Relaxed structures: Ti5Co4Cu

Films of Ti5Co4Cu were cut with (110) or (101) faces. Each has the bulk's composition, and bare surfaces. Indices refer to the conventional cell of the ordered crystal (P4/mmm). On the cubic axes of the simpler crystal in which Co and Cu aren't told apart, (110) is of the type {110} and (101) is of the type {510}. The in-plane lattice was held at the bulk's, and all atoms relaxed.

Ti5Co4Cu (P4/mmm), spin-polarized, relaxed in r2SCAN+rVV10:
{"group": "P4/mmm", "cell": {"a": 2.996, "c": 14.951}, "sites": [["Co", "2h", 0.5, 0.5, 0.0988], ["Co", "2h", 0.5, 0.5, 0.2977], ["Cu", "1d", 0.5, 0.5, 0.5], ["Ti", "1a", 0, 0, 0], ["Ti", "2g", 0, 0, 0.198], ["Ti", "2g", 0, 0, 0.3959]]}

The (110) surface of Ti5Co4Cu (P4/mmm), 8.3 Å film, spin-polarized, relaxed in r2SCAN+rVV10 (doubtful):
40
Lattice="14.9449 0 0 0 4.2382 0 0 0 19.2278" pbc="T T F"
Ti 5.842 2.119 6.343
Ti 9.103 2.119 6.343
Ti 0 2.119 6.399
Ti 2.935 2.119 6.398
Ti 12.01 2.119 6.398
Cu 7.472 0 6.579
Co 1.482 0 6.682
Co 4.478 0 6.656
Co 10.467 0 6.656
Co 13.463 0 6.682
Cu 7.472 2.119 8.391
Ti 2.965 0 8.55
Ti 11.979 0 8.55
Co 1.488 2.119 8.524
Co 4.478 2.119 8.519
Co 10.467 2.119 8.519
Co 13.457 2.119 8.524
Ti 0 0 8.553
Ti 5.921 0 8.552
Ti 9.023 0 8.552
Co 1.488 0 10.704
Co 4.478 0 10.709
Co 10.467 0 10.709
Co 13.457 0 10.704
Ti 0 2.119 10.674
Ti 2.965 2.119 10.678
Ti 5.921 2.119 10.676
Ti 9.023 2.119 10.676
Ti 11.979 2.119 10.678
Cu 7.472 0 10.837
Co 1.482 2.119 12.546
Co 13.463 2.119 12.546
Co 4.478 2.119 12.571
Cu 7.472 2.119 12.649
Co 10.467 2.119 12.571
Ti 0 0 12.829
Ti 2.935 0 12.83
Ti 12.01 0 12.83
Ti 5.842 0 12.885
Ti 9.103 0 12.885

The (101) surface of Ti5Co4Cu (P4/mmm), 11.5 Å film, spin-polarized, relaxed in r2SCAN (doubtful):
40
Lattice="15.286 0 0 0 3.0072 0 0 0 23.9621" pbc="T T F"
Ti 9.12 0 6.461
Co 1.193 1.504 6.659
Ti 11.789 0 7.032
Co 4.105 1.504 7.143
Ti 14.757 0 7.555
Cu 7.143 1.504 7.559
Ti 2.386 0 8.14
Co 10.136 1.504 8.277
Ti 5.271 0 8.623
Co 12.987 1.504 8.777
Ti 8.344 0 9.284
Co 0.608 1.504 9.371
Ti 11.263 0 9.966
Co 3.601 1.504 9.97
Cu 6.496 1.504 10.421
Ti 14.166 0 10.506
Ti 1.821 0 11.089
Co 9.469 1.504 11.1
Ti 4.738 0 11.694
Co 12.42 1.504 11.714
Co 0.052 1.504 12.248
Ti 7.734 0 12.268
Ti 10.651 0 12.874
Co 3.003 1.504 12.862
Ti 13.592 0 13.456
Cu 5.976 1.504 13.541
Ti 1.209 0 13.996
Co 8.871 1.504 13.992
Co 11.864 1.504 14.591
Ti 4.129 0 14.678
Co 14.771 1.504 15.186
Ti 7.201 0 15.339
Co 2.337 1.504 15.685
Ti 10.086 0 15.822
Ti 13.001 0 16.407
Cu 5.329 1.504 16.403
Co 8.368 1.504 16.819
Ti 0.683 0 16.93
Co 11.279 1.504 17.303
Ti 3.353 0 17.501

The (101) surface of Ti5Co4Cu (P4/mmm), 11.5 Å film, spin-polarized, relaxed in PBEsol:
40
Lattice="15.3026 0 0 0 2.9356 0 0 0 23.9621" pbc="T T F"
Co 1.175 1.468 6.787
Ti 8.954 0 6.923
Ti 11.823 0 7.17
Co 4.093 1.468 7.397
Ti 14.774 0 7.574
Cu 6.824 1.468 7.56
Ti 2.345 0 8.234
Co 10.235 1.468 8.297
Co 13.024 1.468 8.743
Ti 5.173 0 8.852
Ti 8.298 0 9.364
Co 0.548 1.468 9.391
Ti 11.317 0 9.989
Co 3.477 1.468 10.089
Ti 14.151 0 10.506
Cu 6.271 1.468 10.647
Ti 1.708 0 11.11
Co 9.724 1.468 11.123
Co 12.505 1.468 11.74
Ti 4.552 0 11.919
Ti 7.934 0 12.044
Co 15.283 1.468 12.222
Co 2.762 1.468 12.839
Ti 10.777 0 12.852
Cu 6.214 1.468 13.315
Ti 13.637 0 13.456
Co 9.009 1.468 13.874
Ti 1.168 0 13.973
Ti 4.188 0 14.598
Co 11.938 1.468 14.571
Ti 7.313 0 15.11
Co 14.764 1.468 15.219
Ti 10.141 0 15.729
Co 2.251 1.468 15.665
Ti 13.014 0 16.388
Cu 5.662 1.468 16.402
Co 8.393 1.468 16.565
Ti 0.663 0 16.792
Ti 3.532 0 17.04
Co 11.311 1.468 17.175

The (101) surface of Ti5Co4Cu (P4/mmm), 11.5 Å film, spin-polarized, relaxed in r2SCAN+rVV10 (doubtful):
40
Lattice="15.2423 0 0 0 2.9969 0 0 0 23.9621" pbc="T T F"
Ti 9.1 0 6.473
Co 1.191 1.498 6.669
Ti 11.772 0 7.037
Co 4.092 1.498 7.15
Ti 14.71 0 7.56
Cu 7.134 1.498 7.577
Ti 2.377 0 8.151
Co 10.1 1.498 8.286
Ti 5.257 0 8.628
Co 12.95 1.498 8.795
Ti 8.319 0 9.304
Co 0.604 1.498 9.376
Ti 11.23 0 9.971
Co 3.591 1.498 9.972
Cu 6.469 1.498 10.423
Ti 14.125 0 10.511
Ti 1.814 0 11.088
Co 9.447 1.498 11.109
Ti 4.726 0 11.695
Co 12.385 1.498 11.715
Co 0.052 1.498 12.247
Ti 7.711 0 12.267
Ti 10.622 0 12.874
Co 2.989 1.498 12.853
Ti 13.553 0 13.451
Cu 5.967 1.498 13.539
Ti 1.207 0 13.991
Co 8.846 1.498 13.99
Co 11.832 1.498 14.586
Ti 4.118 0 14.658
Co 14.729 1.498 15.167
Ti 7.179 0 15.334
Co 2.337 1.498 15.676
Ti 10.059 0 15.811
Ti 12.969 0 16.402
Cu 5.302 1.498 16.385
Co 8.344 1.498 16.812
Ti 0.664 0 16.925
Co 11.246 1.498 17.293
Ti 3.337 0 17.489
